Relaxed structures: C16H4Cl4N4

Hydrostatic pressure was applied to C16H4Cl4N4. The atoms and the lattice relaxed at each pressure.

C16H4Cl4N4 (P-1), relaxed in HSE06+D3 (VASP):
{"group": "P-1", "cell": {"a": 5.842, "b": 6.148, "c": 10.707, "alpha": 83.43, "beta": 75.64, "gamma": 83.73}, "sites": [["C", "2i", 0.253, 0.966, 0.3393], ["C", "2i", 0.2936, 0.9515, 0.8078], ["C", "2i", 0.3598, 0.8456, 0.2368], ["C", "2i", 0.3693, 0.1305, 0.3719], ["C", "2i", 0.3792, 0.3907, 0.4962], ["C", "2i", 0.3867, 0.5662, 0.5801], ["C", "2i", 0.3981, 0.8265, 0.7039], ["C", "2i", 0.4106, 0.1134, 0.8375], ["Cl", "2i", 0.2101, 0.6466, 0.2016], ["Cl", "2i", 0.2793, 0.2649, 0.9639], ["H", "2i", 0.0782, 0.9308, 0.3965], ["H", "2i", 0.1184, 0.9177, 0.8645], ["N", "2i", 0.2538, 0.2437, 0.4769], ["N", "2i", 0.2705, 0.6679, 0.6783]]}

C16H4Cl4N4 (P-1), at 0.5 GPa, relaxed in HSE06+D3 (VASP):
{"group": "P-1", "cell": {"a": 5.768, "b": 6.142, "c": 10.395, "alpha": 82.79, "beta": 75.82, "gamma": 82.92}, "sites": [["C", "2i", 0.251, 0.967, 0.3378], ["C", "2i", 0.2895, 0.9561, 0.8126], ["C", "2i", 0.36, 0.8439, 0.2341], ["C", "2i", 0.3682, 0.1312, 0.3702], ["C", "2i", 0.3776, 0.3921, 0.4964], ["C", "2i", 0.3849, 0.5676, 0.5817], ["C", "2i", 0.3961, 0.8286, 0.7073], ["C", "2i", 0.4073, 0.1182, 0.8417], ["Cl", "2i", 0.2091, 0.6454, 0.1993], ["Cl", "2i", 0.2735, 0.274, 0.969], ["H", "2i", 0.074, 0.9335, 0.3962], ["H", "2i", 0.1121, 0.924, 0.8707], ["N", "2i", 0.2507, 0.2462, 0.4769], ["N", "2i", 0.267, 0.671, 0.6818]]}

C16H4Cl4N4 (P-1), at 0.5 GPa, relaxed in rVV10 (our DFT code):
{"group": "P-1", "cell": {"a": 5.682, "b": 6.118, "c": 10.145, "alpha": 81.15, "beta": 76.29, "gamma": 81.55}, "sites": [["C", "2i", 0.2454, 0.9678, 0.3367], ["C", "2i", 0.2849, 0.96, 0.8177], ["C", "2i", 0.3575, 0.8418, 0.2321], ["C", "2i", 0.3651, 0.1316, 0.3685], ["C", "2i", 0.3751, 0.3933, 0.4968], ["C", "2i", 0.3827, 0.5681, 0.5833], ["C", "2i", 0.3938, 0.83, 0.7113], ["C", "2i", 0.4053, 0.1232, 0.8454], ["Cl", "2i", 0.2007, 0.641, 0.1988], ["Cl", "2i", 0.2669, 0.286, 0.9743], ["H", "2i", 0.0651, 0.935, 0.3965], ["H", "2i", 0.1042, 0.9292, 0.8774], ["N", "2i", 0.2446, 0.2478, 0.4776], ["N", "2i", 0.2613, 0.6723, 0.686]]}

C16H4Cl4N4 (P-1), at 0.5 GPa, relaxed in r2SCAN+D3(BJ) (our DFT code):
{"group": "P-1", "cell": {"a": 5.696, "b": 6.13, "c": 10.113, "alpha": 81.44, "beta": 76.56, "gamma": 81.63}, "sites": [["C", "2i", 0.2483, 0.9683, 0.3383], ["C", "2i", 0.2863, 0.9611, 0.8145], ["C", "2i", 0.3593, 0.8427, 0.2342], ["C", "2i", 0.3669, 0.1315, 0.3702], ["C", "2i", 0.3763, 0.3934, 0.4968], ["C", "2i", 0.3836, 0.5691, 0.5825], ["C", "2i", 0.3942, 0.8313, 0.7087], ["C", "2i", 0.4056, 0.1229, 0.8427], ["Cl", "2i", 0.2053, 0.6442, 0.1999], ["Cl", "2i", 0.2703, 0.2826, 0.9715], ["H", "2i", 0.0694, 0.9371, 0.3971], ["H", "2i", 0.1074, 0.9312, 0.8735], ["N", "2i", 0.2476, 0.2484, 0.4779], ["N", "2i", 0.2635, 0.6745, 0.6837]]}

C16H4Cl4N4 (P-1), at 1 GPa, relaxed in HSE06+D3 (VASP):
{"group": "P-1", "cell": {"a": 5.7, "b": 6.131, "c": 10.202, "alpha": 82.18, "beta": 76.11, "gamma": 82.57}, "sites": [["C", "2i", 0.249, 0.9667, 0.3371], ["C", "2i", 0.2869, 0.9575, 0.8154], ["C", "2i", 0.3594, 0.8426, 0.2328], ["C", "2i", 0.3671, 0.1312, 0.3693], ["C", "2i", 0.3764, 0.3924, 0.4965], ["C", "2i", 0.3837, 0.568, 0.5825], ["C", "2i", 0.3948, 0.8292, 0.7093], ["C", "2i", 0.4054, 0.1203, 0.844], ["Cl", "2i", 0.207, 0.6442, 0.1983], ["Cl", "2i", 0.2705, 0.2784, 0.9716], ["H", "2i", 0.0703, 0.933, 0.3964], ["H", "2i", 0.1079, 0.9251, 0.8744], ["N", "2i", 0.2483, 0.2467, 0.4771], ["N", "2i", 0.2644, 0.6716, 0.6837]]}

C16H4Cl4N4 (P-1), at 1 GPa, relaxed in rVV10 (our DFT code):
{"group": "P-1", "cell": {"a": 5.641, "b": 6.125, "c": 9.965, "alpha": 80.69, "beta": 76.4, "gamma": 81.28}, "sites": [["C", "2i", 0.2439, 0.9687, 0.3362], ["C", "2i", 0.2827, 0.9616, 0.8203], ["C", "2i", 0.3572, 0.8415, 0.2311], ["C", "2i", 0.3644, 0.1322, 0.3678], ["C", "2i", 0.3742, 0.394, 0.497], ["C", "2i", 0.3816, 0.5686, 0.5842], ["C", "2i", 0.3926, 0.8306, 0.7131], ["C", "2i", 0.4037, 0.1249, 0.8474], ["Cl", "2i", 0.1994, 0.6412, 0.1983], ["Cl", "2i", 0.2644, 0.29, 0.9765], ["H", "2i", 0.0623, 0.9365, 0.3968], ["H", "2i", 0.1007, 0.9314, 0.8808], ["N", "2i", 0.2428, 0.249, 0.478], ["N", "2i", 0.2591, 0.6735, 0.6879]]}

C16H4Cl4N4 (P-1), at 1 GPa, relaxed in r2SCAN+D3(BJ) (our DFT code):
{"group": "P-1", "cell": {"a": 5.647, "b": 6.136, "c": 9.908, "alpha": 80.94, "beta": 76.65, "gamma": 81.34}, "sites": [["C", "2i", 0.2463, 0.9695, 0.3375], ["C", "2i", 0.2837, 0.9628, 0.8176], ["C", "2i", 0.3587, 0.8425, 0.2327], ["C", "2i", 0.3658, 0.1323, 0.3691], ["C", "2i", 0.3751, 0.3941, 0.497], ["C", "2i", 0.3823, 0.5696, 0.5836], ["C", "2i", 0.393, 0.8317, 0.711], ["C", "2i", 0.4038, 0.1248, 0.8452], ["Cl", "2i", 0.2035, 0.6445, 0.1989], ["Cl", "2i", 0.2671, 0.2872, 0.9743], ["H", "2i", 0.0658, 0.939, 0.3971], ["H", "2i", 0.1031, 0.9338, 0.8775], ["N", "2i", 0.2453, 0.2497, 0.4782], ["N", "2i", 0.261, 0.6754, 0.686]]}

C16H4Cl4N4 (P-1), at 1.5 GPa, relaxed in HSE06+D3 (VASP):
{"group": "P-1", "cell": {"a": 5.665, "b": 6.122, "c": 10.011, "alpha": 81.56, "beta": 76.19, "gamma": 82.2}, "sites": [["C", "2i", 0.2473, 0.9678, 0.3364], ["C", "2i", 0.2845, 0.96, 0.8177], ["C", "2i", 0.3589, 0.8423, 0.2315], ["C", "2i", 0.3664, 0.1317, 0.3684], ["C", "2i", 0.3755, 0.393, 0.4967], ["C", "2i", 0.3827, 0.5686, 0.5834], ["C", "2i", 0.3937, 0.8302, 0.711], ["C", "2i", 0.4038, 0.1227, 0.8459], ["Cl", "2i", 0.2053, 0.6447, 0.197], ["Cl", "2i", 0.2676, 0.2835, 0.9737], ["H", "2i", 0.0671, 0.9351, 0.3962], ["H", "2i", 0.104, 0.9287, 0.8772], ["N", "2i", 0.2465, 0.2479, 0.4773], ["N", "2i", 0.2624, 0.673, 0.6855]]}

C16H4Cl4N4 (P-1), at 1.5 GPa, relaxed in r2SCAN+D3(BJ) (our DFT code):
{"group": "P-1", "cell": {"a": 5.604, "b": 6.139, "c": 9.753, "alpha": 80.55, "beta": 76.74, "gamma": 81.08}, "sites": [["C", "2i", 0.2446, 0.9704, 0.3369], ["C", "2i", 0.2817, 0.964, 0.8201], ["C", "2i", 0.3582, 0.8423, 0.2317], ["C", "2i", 0.3649, 0.1329, 0.3684], ["C", "2i", 0.3742, 0.3946, 0.4972], ["C", "2i", 0.3813, 0.57, 0.5844], ["C", "2i", 0.392, 0.832, 0.7128], ["C", "2i", 0.4024, 0.1261, 0.8472], ["Cl", "2i", 0.202, 0.6445, 0.1983], ["Cl", "2i", 0.2649, 0.2906, 0.9765], ["H", "2i", 0.0627, 0.9402, 0.3972], ["H", "2i", 0.0997, 0.9355, 0.8806], ["N", "2i", 0.2434, 0.2507, 0.4785], ["N", "2i", 0.259, 0.6763, 0.6879]]}
